Relaxed structures: NbSi3C4

The amount of N in NbSi3C4 was varied, by putting it in place of one C atom (site 4 of 4) in cells of 32 and 8 atoms. In each cell the atoms and the lattice relaxed.

NbSi3C4 (P3m1), relaxed in PBEsol (GPAW):
{"group": "P3m1", "cell": {"a": 3.13, "c": 10.609}, "sites": [["C", "1a", 0, 0, 0.0052], ["C", "1a", 0, 0, 0.4781], ["C", "1b", "1/3", "2/3", 0.769], ["C", "1c", "2/3", "1/3", 0.2427], ["Nb", "1b", "1/3", "2/3", 0.5668], ["Si", "1a", 0, 0, 0.2995], ["Si", "1a", 0, 0, 0.8243], ["Si", "1c", "2/3", "1/3", 0.0624]]}

NbSi3C4 (P3m1), relaxed in LAK (VASP):
{"group": "P3m1", "cell": {"a": 3.146, "c": 10.672}, "sites": [["C", "1a", 0, 0, 0.0059], ["C", "1a", 0, 0, 0.4755], ["C", "1b", "1/3", "2/3", 0.771], ["C", "1c", "2/3", "1/3", 0.2422], ["Nb", "1b", "1/3", "2/3", 0.5659], ["Si", "1a", 0, 0, 0.2987], ["Si", "1a", 0, 0, 0.8258], ["Si", "1c", "2/3", "1/3", 0.063]]}

NbSi3C4 (P3m1), relaxed in LDA (SIESTA):
{"group": "P3m1", "cell": {"a": 3.118, "c": 10.59}, "sites": [["C", "1a", 0, 0, 0.0053], ["C", "1a", 0, 0, 0.4771], ["C", "1b", "1/3", "2/3", 0.7695], ["C", "1c", "2/3", "1/3", 0.2423], ["Nb", "1b", "1/3", "2/3", 0.5673], ["Si", "1a", 0, 0, 0.2991], ["Si", "1a", 0, 0, 0.8249], ["Si", "1c", "2/3", "1/3", 0.0624]]}

N substituting for C (site 4 of 4) in NbSi3C4 (P3m1), 6.25% N, relaxed in PBEsol (GPAW):
{"group": "P3m1", "cell": {"a": 6.237, "c": 10.633}, "sites": [["C", "1a", 0, 0, 0.4742], ["C", "1b", "1/3", "2/3", 0.2419], ["C", "1c", "2/3", "1/3", 0.7686], ["C", "3d", 0.0004, 0.5002, 0.0048], ["C", "3d", 0.0031, 0.5015, 0.4782], ["C", "3d", 0.1667, 0.3333, 0.7725], ["C", "3d", 0.3327, 0.1663, 0.2412], ["N", "1a", 0, 0, 0.0078], ["Nb", "1c", "2/3", "1/3", 0.5655], ["Nb", "3d", 0.1638, 0.3276, 0.5663], ["Si", "1a", 0, 0, 0.2996], ["Si", "1a", 0, 0, 0.8169], ["Si", "1b", "1/3", "2/3", 0.0631], ["Si", "3d", 0.0002, 0.5001, 0.8234], ["Si", "3d", 0.0015, 0.5008, 0.301], ["Si", "3d", 0.3375, 0.1687, 0.064]]}

N substituting for C (site 4 of 4) in NbSi3C4 (P3m1), 6.25% N, relaxed in LDA (SIESTA):
{"group": "P3m1", "cell": {"a": 6.212, "c": 10.61}, "sites": [["C", "1a", 0, 0, 0.4729], ["C", "1b", "1/3", "2/3", 0.2415], ["C", "1c", "2/3", "1/3", 0.7693], ["C", "3d", 0.0005, 0.5002, 0.0048], ["C", "3d", 0.0033, 0.5016, 0.4775], ["C", "3d", "1/6", "1/3", 0.773], ["C", "3d", 0.3328, 0.1664, 0.2409], ["N", "1a", 0, 0, 0.008], ["Nb", "1c", "2/3", "1/3", 0.5661], ["Nb", "3d", 0.1635, 0.3271, 0.567], ["Si", "1a", 0, 0, 0.2988], ["Si", "1a", 0, 0, 0.8173], ["Si", "1b", "1/3", "2/3", 0.0631], ["Si", "3d", 0.0003, 0.5001, 0.824], ["Si", "3d", 0.0016, 0.5008, 0.3006], ["Si", "3d", 0.3375, 0.1688, 0.064]]}

N substituting for C (site 4 of 4) in NbSi3C4 (P3m1), 25% N, relaxed in PBEsol (GPAW):
8
Lattice="1.5381 -2.6641 0 -3.0763 0 0 0 0 -11.3707" pbc="T T T"
C -1.538 -0.888 -8.804
Si 0 0 -8.69
Nb -1.538 -0.888 -6.378
C 0 0 -5.342
Si 0 0 -3.476
C 0 -1.776 -2.832
Si 0 -1.776 -0.952
N 0 0 -0.458

N substituting for C (site 4 of 4) in NbSi3C4 (P3m1), 25% N, relaxed in LAK (VASP):
8
Lattice="1.5406 -2.6683 0 -3.0811 0 0 0 0 -11.6982" pbc="T T T"
C -1.541 -0.889 -9.014
Si 0 0 -8.855
Nb -1.541 -0.889 -6.509
C 0 0 -5.447
Si 0 0 -3.582
C 0 -1.779 -2.945
Si 0 -1.779 -1.055
N 0 0 -0.589

N substituting for C (site 4 of 4) in NbSi3C4 (P3m1), 25% N, relaxed in LDA (SIESTA):
8
Lattice="1.5325 -2.6544 0 -3.0651 0 0 0 0 -11.179" pbc="T T T"
C -1.533 -0.885 -8.689
Si 0 0 -8.616
Nb -1.533 -0.885 -6.301
C 0 0 -5.258
Si 0 0 -3.403
C 0 -1.77 -2.759
Si 0 -1.77 -0.892
N 0 0 -0.391
